Crystal record: GeSeTe (Pmm2)

The starting structure is a calculated one from the Alexandria database (agm002069057).

The geometry is from r2SCAN+D3(BJ) (our DFT code, 500 eV cutoff) under symmetry constraints. Single-point runs followed with the hybrid HSE06+D3(BJ) (our DFT code). Values from rVV10 (our DFT code) follow a separate relaxation.

Computing times, on virtual CPUs of a shared AMD EPYC server
Method | k-points | One run
r2SCAN+D3(BJ) (our DFT code) | 11×10×7 | 77 s on 1 CPU
r2SCAN+D3(BJ) (GPAW) | 11×10×7 | not given
rVV10 (our DFT code) | 11×10×7 | 40 s on 1 CPU
r2SCAN+rVV10 (our DFT code) | 11×10×7 | 50 s on 1 CPU
HSE06+D3(BJ) (our DFT code) | 10×10×7 | 2.2 min on 8 CPUs
One run is the wall time to compute the 3-atom cell from scratch, at fixed geometry with those k-points, plus any analysis of its bands, orbitals and charges, which differs between methods.

The Fermi velocity is from interpolated bands, which at times puts it 10 to 20% too low. HSE06+D3(BJ) tends to make a metal's bands too wide and its moments too large, so a GGA is often nearer to measurement. The density of states is a broadened average over interpolated bands, and can be 20% or more from the value at the Fermi level itself.

The crystal is orthorhombic, Pmm2 (No. 25), with a = 3.703 Å, b = 3.933 Å, c = 5.897 Å. Its sites are Ge 1a (0, 0, 0.000); Se 1c (1/2, 0, 0.740); Te 1b (0, 1/2, 0.290).

At 0 K, rVV10 finds no imaginary vibration at the zone centre.

Formation energy (eV/atom): r2SCAN+D3(BJ) gives −0.103, rVV10 gives −0.068
Volume per atom (Å³): r2SCAN+D3(BJ) gives 28.63, rVV10 gives 29.68
Bulk modulus (GPa): rVV10 gives 30
Density of states at E_F (states/eV per atom): r2SCAN+D3(BJ) gives 0.28, HSE06+D3(BJ) gives 0.20, rVV10 gives 0.36
Shear modulus (GPa): rVV10 gives 12
Highest phonon at Γ (cm⁻¹): rVV10 gives 267
Mean Fermi velocity (10⁵ m/s): r2SCAN+D3(BJ) gives 5.0, HSE06+D3(BJ) gives 5.2, rVV10 gives 5.4

It has no band gap in r2SCAN+D3(BJ), and the states at the Fermi level are mainly Te p. It has none in HSE06+D3(BJ) either.